Relaxed structures: ScZrFeGe2

In ScZrFeGe2, a fraction x of the Ge atoms was replaced by Si. Every composition used one cell of 10 atoms with 4 of these sites, and the atoms and the lattice relaxed.

ScZrFeGe2 (C2/m), relaxed in HSE12s:
{"group": "C2/m", "cell": {"a": 9.906, "b": 4.012, "c": 9.633, "beta": 118.86}, "sites": [["Fe", "4i", 0.2258, 0.5, 0.8757], ["Ge", "4i", 0.0145, 0.5, 0.3707], ["Ge", "4i", 0.1523, 0.5, 0.0767], ["Sc", "4i", 0.0059, 0, 0.8329], ["Zr", "4i", 0.1825, 0, 0.597]]}

Sc2Zr2Fe2SiGe3 (Cm), relaxed in PBEsol:
{"group": "Cm", "cell": {"a": 9.903, "b": 3.916, "c": 9.523, "beta": 118.65}, "sites": [["Fe", "2a", 0.2218, 0.5, 0.8751], ["Fe", "2a", 0.2715, 0, 0.1255], ["Ge", "2a", 0.0147, 0.5, 0.3709], ["Ge", "2a", 0.3561, 0, 0.9316], ["Ge", "2a", 0.4827, 0, 0.6277], ["Sc", "2a", 0.0007, 0, 0.8306], ["Sc", "2a", 0.0036, 0, 0.1708], ["Si", "2a", 0.1522, 0.5, 0.0702], ["Zr", "2a", 0.1839, 0, 0.6037], ["Zr", "2a", 0.3128, 0.5, 0.3938]]}

Sc2Zr2Fe2SiGe3 (Cm), relaxed in r2SCAN+rVV10:
{"group": "Cm", "cell": {"a": 9.939, "b": 3.938, "c": 9.577, "beta": 118.8}, "sites": [["Fe", "2a", 0.2226, 0.5, 0.8766], ["Fe", "2a", 0.2704, 0, 0.1244], ["Ge", "2a", 0.014, 0.5, 0.3704], ["Ge", "2a", 0.3549, 0, 0.9312], ["Ge", "2a", 0.4838, 0, 0.6283], ["Sc", "2a", 0.0014, 0, 0.8311], ["Sc", "2a", 0.0029, 0, 0.1703], ["Si", "2a", 0.1531, 0.5, 0.0704], ["Zr", "2a", 0.1841, 0, 0.6027], ["Zr", "2a", 0.3127, 0.5, 0.3946]]}

Sc2Zr2Fe2SiGe3 (Cm), relaxed in HSE06:
{"group": "Cm", "cell": {"a": 9.883, "b": 3.965, "c": 9.592, "beta": 118.95}, "sites": [["Fe", "2a", 0.2237, 0.5, 0.8787], ["Fe", "2a", 0.2681, 0, 0.1227], ["Ge", "2a", 0.0132, 0.5, 0.3695], ["Ge", "2a", 0.3514, 0, 0.9284], ["Ge", "2a", 0.4845, 0, 0.629], ["Sc", "2a", 0.0005, 0, 0.1683], ["Sc", "2a", 0.006, 0, 0.834], ["Si", "2a", 0.1563, 0.5, 0.0729], ["Zr", "2a", 0.1824, 0, 0.5997], ["Zr", "2a", 0.3139, 0.5, 0.3967]]}

Sc2Zr2Fe2SiGe3 (Cm), relaxed in HSE12s:
{"group": "Cm", "cell": {"a": 9.86, "b": 3.98, "c": 9.592, "beta": 118.9}, "sites": [["Fe", "2a", 0.2242, 0.5, 0.879], ["Fe", "2a", 0.267, 0, 0.1229], ["Ge", "2a", 0.0136, 0.5, 0.3694], ["Ge", "2a", 0.3509, 0, 0.9271], ["Ge", "2a", 0.4849, 0, 0.6288], ["Sc", "2a", 0.0071, 0, 0.8348], ["Sc", "2a", 0.4996, 0.5, 0.1674], ["Si", "2a", 0.1559, 0.5, 0.0746], ["Zr", "2a", 0.1821, 0, 0.5976], ["Zr", "2a", 0.3146, 0.5, 0.3983]]}

ScZrFeSiGe (Cm), relaxed in PBEsol:
{"group": "Cm", "cell": {"a": 9.868, "b": 3.908, "c": 9.476, "beta": 118.72}, "sites": [["Fe", "2a", 0.2182, 0.5, 0.8717], ["Fe", "2a", 0.271, 0, 0.1254], ["Ge", "2a", 0.0137, 0.5, 0.3733], ["Ge", "2a", 0.3555, 0, 0.9316], ["Sc", "2a", 0.0027, 0, 0.1712], ["Sc", "2a", 0.4994, 0.5, 0.8267], ["Si", "2a", 0.1517, 0.5, 0.0708], ["Si", "2a", 0.4876, 0, 0.6273], ["Zr", "2a", 0.1863, 0, 0.6043], ["Zr", "2a", 0.3141, 0.5, 0.3977]]}

ScZrFeSiGe (Cm), relaxed in r2SCAN+rVV10:
{"group": "Cm", "cell": {"a": 9.904, "b": 3.93, "c": 9.529, "beta": 118.86}, "sites": [["Fe", "2a", 0.2187, 0.5, 0.873], ["Fe", "2a", 0.2698, 0, 0.1242], ["Ge", "2a", 0.0129, 0.5, 0.3729], ["Ge", "2a", 0.3543, 0, 0.9313], ["Sc", "2a", 0, 0, 0.8271], ["Sc", "2a", 0.0017, 0, 0.1706], ["Si", "2a", 0.1524, 0.5, 0.071], ["Si", "2a", 0.4892, 0, 0.6279], ["Zr", "2a", 0.1867, 0, 0.6034], ["Zr", "2a", 0.3142, 0.5, 0.3986]]}

ScZrFeSiGe (Cm), relaxed in HSE06:
{"group": "Cm", "cell": {"a": 9.85, "b": 3.955, "c": 9.537, "beta": 119.02}, "sites": [["Fe", "2a", 0.2194, 0.5, 0.875], ["Fe", "2a", 0.2673, 0, 0.1226], ["Ge", "2a", 0.0124, 0.5, 0.3717], ["Ge", "2a", 0.3507, 0, 0.9289], ["Sc", "2a", 0.0039, 0, 0.8294], ["Sc", "2a", 0.4993, 0.5, 0.1686], ["Si", "2a", 0.1551, 0.5, 0.0733], ["Si", "2a", 0.4905, 0, 0.6287], ["Zr", "2a", 0.1855, 0, 0.6008], ["Zr", "2a", 0.3158, 0.5, 0.4009]]}

ScZrFeSiGe (Cm), relaxed in HSE12s:
{"group": "Cm", "cell": {"a": 9.826, "b": 3.968, "c": 9.534, "beta": 118.96}, "sites": [["Fe", "2a", 0.234, 0.5, 0.877], ["Fe", "2a", 0.2803, 0, 0.1246], ["Ge", "2a", 0.1498, 0.5, 0.0722], ["Ge", "2a", 0.4872, 0, 0.6284], ["Sc", "2a", 0.0014, 0, 0.8324], ["Sc", "2a", 0.4944, 0.5, 0.1697], ["Si", "2a", 0.0092, 0.5, 0.3718], ["Si", "2a", 0.3455, 0, 0.9253], ["Zr", "2a", 0.1834, 0, 0.5975], ["Zr", "2a", 0.3146, 0.5, 0.4011]]}

Sc2Zr2Fe2Si3Ge (Cm), relaxed in PBEsol:
{"group": "Cm", "cell": {"a": 9.835, "b": 3.899, "c": 9.44, "beta": 118.83}, "sites": [["Fe", "2a", 0.2249, 0.5, 0.8717], ["Fe", "2a", 0.2814, 0, 0.1281], ["Ge", "2a", 0.144, 0.5, 0.0693], ["Sc", "2a", 0.4967, 0.5, 0.8253], ["Sc", "2a", 0.4995, 0.5, 0.1734], ["Si", "2a", 0.0116, 0.5, 0.3751], ["Si", "2a", 0.3474, 0, 0.9288], ["Si", "2a", 0.4911, 0, 0.6262], ["Zr", "2a", 0.1881, 0, 0.6027], ["Zr", "2a", 0.3154, 0.5, 0.3995]]}

Sc2Zr2Fe2Si3Ge (Cm), relaxed in r2SCAN+rVV10:
{"group": "Cm", "cell": {"a": 9.87, "b": 3.921, "c": 9.492, "beta": 118.97}, "sites": [["Fe", "2a", 0.2259, 0.5, 0.8728], ["Fe", "2a", 0.2807, 0, 0.1267], ["Ge", "2a", 0.145, 0.5, 0.0697], ["Sc", "2a", 0.4976, 0.5, 0.8258], ["Sc", "2a", 0.4986, 0.5, 0.1729], ["Si", "2a", 0.01, 0.5, 0.3746], ["Si", "2a", 0.3466, 0, 0.9287], ["Si", "2a", 0.4923, 0, 0.6265], ["Zr", "2a", 0.1882, 0, 0.6019], ["Zr", "2a", 0.3152, 0.5, 0.4004]]}

Sc2Zr2Fe2Si3Ge (Cm), relaxed in HSE06:
{"group": "Cm", "cell": {"a": 9.819, "b": 3.942, "c": 9.497, "beta": 119.14}, "sites": [["Fe", "2a", 0.2276, 0.5, 0.8744], ["Fe", "2a", 0.2797, 0, 0.125], ["Ge", "2a", 0.148, 0.5, 0.072], ["Sc", "2a", 0.4948, 0.5, 0.1706], ["Sc", "2a", 0.4998, 0.5, 0.8272], ["Si", "2a", 0.0093, 0.5, 0.3736], ["Si", "2a", 0.3434, 0, 0.9266], ["Si", "2a", 0.4935, 0, 0.6277], ["Zr", "2a", 0.187, 0, 0.5997], ["Zr", "2a", 0.3169, 0.5, 0.4032]]}

Sc2Zr2Fe2Si3Ge (Cm), relaxed in HSE12s:
{"group": "Cm", "cell": {"a": 9.79, "b": 3.955, "c": 9.494, "beta": 119.09}, "sites": [["Fe", "2a", 0.2286, 0.5, 0.8745], ["Fe", "2a", 0.2792, 0, 0.1249], ["Ge", "2a", 0.1483, 0.5, 0.073], ["Sc", "2a", 0.0011, 0, 0.8284], ["Sc", "2a", 0.4931, 0.5, 0.1694], ["Si", "2a", 0.0093, 0.5, 0.3739], ["Si", "2a", 0.3435, 0, 0.9253], ["Si", "2a", 0.4932, 0, 0.6278], ["Zr", "2a", 0.1864, 0, 0.598], ["Zr", "2a", 0.3174, 0.5, 0.4049]]}

ScZrFeSi2 (C2/m), relaxed in PBEsol:
{"group": "C2/m", "cell": {"a": 9.779, "b": 3.88, "c": 9.403, "beta": 118.88}, "sites": [["Fe", "4i", 0.2249, 0.5, 0.8744], ["Sc", "4i", 0.0028, 0, 0.1731], ["Si", "4i", 0.01, 0.5, 0.3739], ["Si", "4i", 0.148, 0.5, 0.0679], ["Zr", "4i", 0.1872, 0, 0.6031]]}

ScZrFeSi2 (C2/m), relaxed in r2SCAN+rVV10:
{"group": "C2/m", "cell": {"a": 9.813, "b": 3.902, "c": 9.453, "beta": 118.98}, "sites": [["Fe", "4i", 0.2256, 0.5, 0.8754], ["Sc", "4i", 0.0018, 0, 0.1724], ["Si", "4i", 0.0089, 0.5, 0.3736], ["Si", "4i", 0.1489, 0.5, 0.0681], ["Zr", "4i", 0.1873, 0, 0.6024]]}

ScZrFeSi2 (C2/m), relaxed in HSE06:
{"group": "C2/m", "cell": {"a": 9.761, "b": 3.919, "c": 9.458, "beta": 119.17}, "sites": [["Fe", "4i", 0.2268, 0.5, 0.877], ["Sc", "4i", 0.0005, 0, 0.8292], ["Si", "4i", 0.0079, 0.5, 0.3725], ["Si", "4i", 0.1526, 0.5, 0.0702], ["Zr", "4i", 0.1861, 0, 0.6001]]}

ScZrFeSi2 (C2/m), relaxed in HSE12s:
{"group": "C2/m", "cell": {"a": 9.735, "b": 3.929, "c": 9.457, "beta": 119.14}, "sites": [["Fe", "4i", 0.2272, 0.5, 0.8773], ["Sc", "4i", 0.0022, 0, 0.8303], ["Si", "4i", 0.0079, 0.5, 0.3726], ["Si", "4i", 0.1528, 0.5, 0.0714], ["Zr", "4i", 0.1855, 0, 0.5985]]}
